RbInZr2O6 (I-42m)

The starting structure is that of SrTiO3 (I4/mcm), with Sr replaced by equal parts of Rb and In and Ti replaced by Zr in one ordered arrangement.

How was it computed?
We optimised the atoms and lattice with plane-wave PBE in VASP, keeping the symmetry. We then ran the hybrid HSE06@PBE (GPAW) on the result. For comparison we relaxed it with the machine-learned potential MACE-MPA-0+D3(BJ) and LDA (Quantum ESPRESSO).

Computing times, on virtual CPUs of a shared server
Method | k-points | One run
PBE (VASP) | 6×6×6 | not given
LDA (Quantum ESPRESSO) | 6×6×6 | 2.3 min on 2 CPUs
revTPSS (VASP) | 6×6×6 | not given
HSE06@PBE (GPAW) | 4×4×4 | not given
MACE-MPA-0+D3(BJ) | n/a | under 1 s on 1 CPU
One run is the wall time to compute the 10-atom cell from scratch, at fixed geometry with those k-points, plus any analysis of its bands, orbitals and charges, which differs between methods.

A machine-learned potential finds that this structure, once disturbed, distorts and gains at least 49 meV per atom.

Where are the atoms?
Tetragonal, I-42m (No. 121), with a = 5.747 Å, c = 8.318 Å
O 8i (0.324, 0.324, 0.296), 4c (0, 1/2, 0)
Rb 2b (0, 0, 1/2)
Zr 4d (0, 1/2, 1/4)
In 2a (0, 0, 0)

In has 4 O at 2.22 Å.

What does the calculation predict?
Property | PBE | HSE06@PBE | MACE-MPA-0+D3(BJ) | LDA
Band gap (eV) | 1.67 | 3.13 | n/a | 1.94
Formation energy (eV/atom) | −2.544 | n/a | −2.699 | −2.908
Volume per atom (Å³) | 13.74 | n/a | 13.76 | 12.87
Harmonic-mean electron mass (m_e) | 0.451 | n/a | n/a | 0.445
Harmonic-mean hole mass (m_e) | 1.46 | n/a | n/a | 1.39
Highest TO phonon at Γ (cm⁻¹) | 749 | n/a | 744 | n/a

In PBE the gap is direct; the valence edge is mainly O p.

What is known of its stability?
At 0 K, PBE finds it unstable, with imaginary vibration at the zone centre (down to 140i cm⁻¹).